Relaxed structures: SnSe2

Films of SnSe2 with (001) faces were cut to different thicknesses. Each has the bulk's composition, and bare surfaces. The in-plane lattice was held at the bulk's, and all atoms relaxed.

The (001) surface of SnSe2 (Fd-3m), 5.5 Å film, relaxed in PBE (VASP):
12
Lattice="7.8216 0 0 0 7.8216 0 0 0 15.7908" pbc="T T F"
Se 1.823 0 6.358
Se 5.998 0 6.358
Se 1.88 3.911 6.361
Se 5.942 3.911 6.361
Sn 0 2.128 6.798
Sn 0 5.694 6.798
Sn 2.128 0 8.992
Sn 5.694 0 8.992
Se 0 1.823 9.433
Se 3.911 1.88 9.43
Se 3.911 5.942 9.43
Se 0 5.998 9.433

The (001) surface of SnSe2 (Fd-3m), 8.3 Å film, relaxed in PBE (VASP):
18
Lattice="7.8216 0 0 0 7.8216 0 0 0 18.5556" pbc="T T F"
Se 1.858 3.911 6.276
Se 5.964 3.911 6.276
Se 1.829 0 6.517
Se 5.993 0 6.517
Sn 0 2.109 6.782
Sn 0 5.712 6.782
Se 3.911 1.949 9.12
Se 3.911 5.872 9.12
Sn 1.955 0 9.278
Sn 5.866 0 9.278
Se 0 1.949 9.436
Se 0 5.872 9.436
Sn 3.911 2.109 11.774
Sn 3.911 5.712 11.774
Se 2.082 0 12.039
Se 5.74 0 12.039
Se 2.053 3.911 12.28
Se 5.768 3.911 12.28

The (001) surface of SnSe2 (Fd-3m), 11.1 Å film, relaxed in PBE (VASP):
24
Lattice="7.8216 0 0 0 7.8216 0 0 0 21.3203" pbc="T T F"
Se 1.859 3.911 6.271
Se 5.963 3.911 6.271
Se 1.838 0 6.515
Se 5.984 0 6.515
Sn 0 2.107 6.768
Sn 0 5.715 6.768
Sn 1.981 0 9.278
Sn 5.841 0 9.278
Se 3.911 1.941 9.266
Se 3.911 5.88 9.266
Se 0 1.931 9.411
Se 0 5.891 9.411
Se 1.98 3.911 11.91
Se 5.842 3.911 11.91
Sn 3.911 1.93 12.043
Sn 3.911 5.892 12.043
Se 1.97 0 12.054
Se 5.852 0 12.054
Sn 1.804 3.911 14.552
Sn 6.018 3.911 14.552
Se 3.911 2.073 14.806
Se 3.911 5.749 14.806
Se 0 2.052 15.05
Se 0 5.77 15.05
